Tetragonal TaFe4Ni5Al2 from first principles

The starting structure is that of TaNi9Al2 (P4/mmm), with the Ni on one of its sites replaced by Fe.

VASP relaxed the atoms and the lattice in PBE, with PBE PAW potentials (Al, Fe_pv, Ni_pv, Ta_pv), a 520 eV cutoff, Gaussian smearing of 0.1 eV and 8×8×3 k-points along the computed cell's own vectors. The spins are collinear and spin–orbit coupling is left out, so no moment has an orbital part. An atom's moment is the part within a sphere round it, so the atoms' moments needn't add up to the cell's. In a test, such moments on V to Ni lay typically 0.2 to 0.4 μB from measured ordered moments. In a test, a search of spin orders like the one below ended with antiparallel spins for three in four known antiferromagnets, and with parallel ones for seven in eight ferromagnets.

Computing times, on virtual CPUs of a shared Intel Xeon server
Method | k-points | Work | Runs | Total CPU time
PBE (VASP) | 8×8×3 | 1 cell of 12 atoms, relaxed | 6 | 5.9 h
A total includes any relaxation, mostly from another method's geometry, and further runs for band edges, spin states, other properties or references, whose cells and meshes can differ.

The PBE formation energy is against the pure elements, each relaxed by the same method, and has no fitted corrections. In a test on known compounds, such values lay typically 0.05 eV per atom from measured enthalpies, and over 0.18 in one case of ten. It doesn't show whether the crystal is stable against other compounds.

The crystal is tetragonal (P4/mmm). Its 12-atom cell in fractional coordinates:
a, b, c = 3.573, 3.573, 11.193 Å; α, β, γ = 90°, 90°, 90°
Al 0 0 0.3454
Al 0 0 0.6546
Fe 0.5 0 0.1749
Fe 0.5 0 0.8251
Fe 0 0.5 0.1749
Fe 0 0.5 0.8251
Ni 0.5 0.5 0
Ni 0.5 0.5 0.3396
Ni 0.5 0.5 0.6604
Ni 0.5 0 0.5
Ni 0 0.5 0.5
Ta 0 0 0

Spin moments in μB, in the same order of atoms:
PBE: −0.03 −0.03 2.08 2.08 2.08 2.08 0.07 0.23 0.23 0.13 0.13 −0.42

Net spin moment of the 12-atom cell: PBE gives 8.32 μB
Formation energy: PBE gives −0.277 eV/atom
Volume: PBE gives 11.91 Å³ per atom

In PBE the state given has antiparallel spins that don't cancel, and no gap or one of under 0.1 eV. Its spins started with sizes of 3 μB on Fe and 1.5 μB on Ni. The crystal was first relaxed from a start with parallel spins, and two other patterns of signs were then tried at that geometry. The first state is the one given. The nearest other had antiparallel spins that cancel, and lay within 1 meV per atom of Fe of it, above or below. So small a difference leaves the true order open. The relaxation kept the symmetry of the atoms and their starting spins. Any distortions of under 0.02 Å were then averaged out.